Relaxed structures: CsPbF3

Biaxial strain was applied to CsPbF3 in the (001) plane. Positive strain is tensile. The atoms and the rest of the lattice relaxed, so that the only stress is the imposed one.

CsPbF3 (Pm-3m), -2% biaxial strain in the (001) plane, relaxed in PBE (GPAW):
{"group": "P4/mmm", "cell": {"a": 4.798, "c": 4.946}, "sites": [["Cs", "1a", 0, 0, 0], ["F", "1c", 0.5, 0.5, 0], ["F", "2e", 0, 0.5, 0.5], ["Pb", "1d", 0.5, 0.5, 0.5]]}

CsPbF3 (Pm-3m), -1% biaxial strain in the (001) plane, relaxed in PBE (GPAW):
{"group": "P4/mmm", "cell": {"a": 4.847, "c": 4.92}, "sites": [["Cs", "1a", 0, 0, 0], ["F", "1c", 0.5, 0.5, 0], ["F", "2e", 0, 0.5, 0.5], ["Pb", "1d", 0.5, 0.5, 0.5]]}

CsPbF3 (Pm-3m), +1% biaxial strain in the (001) plane, relaxed in PBE (GPAW):
{"group": "P4/mmm", "cell": {"a": 4.944, "c": 4.873}, "sites": [["Cs", "1a", 0, 0, 0], ["F", "1c", 0.5, 0.5, 0], ["F", "2e", 0, 0.5, 0.5], ["Pb", "1d", 0.5, 0.5, 0.5]]}

CsPbF3 (Pm-3m), +2% biaxial strain in the (001) plane, relaxed in PBE (GPAW):
{"group": "P4/mmm", "cell": {"a": 4.993, "c": 4.852}, "sites": [["Cs", "1a", 0, 0, 0], ["F", "1c", 0.5, 0.5, 0], ["F", "2e", 0, 0.5, 0.5], ["Pb", "1d", 0.5, 0.5, 0.5]]}

CsPbF3 (Pm-3m), +2% biaxial strain in the (001) plane, other dimensions held, relaxed in PBE (GPAW):
{"group": "P4/mmm", "cell": {"a": 4.993, "c": 4.896}, "sites": [["Cs", "1a", 0, 0, 0], ["F", "1c", 0.5, 0.5, 0], ["F", "2e", 0, 0.5, 0.5], ["Pb", "1d", 0.5, 0.5, 0.5]]}
